Relaxed structures: Mg4CdO5

In Mg4CdO5, every Cd atom was replaced by Ca, Zn or Hg. Each began in the structure of Mg4CdO5, and the atoms and the lattice relaxed within its symmetry.

Mg4ZnO5 (Immm), held on the lattice of Mg4CdO5, relaxed in LDA (Quantum ESPRESSO):
{"group": "Immm", "cell": {"a": 3.006, "b": 4.307, "c": 15.224}, "sites": [["Mg", "4i", 0, 0, 0.0995], ["Mg", "4i", 0, 0, 0.2994], ["O", "2b", 0, 0.5, 0.5], ["O", "4j", 0, 0.5, 0.1018], ["O", "4j", 0, 0.5, 0.3002], ["Zn", "2c", 0, 0, 0.5]]}
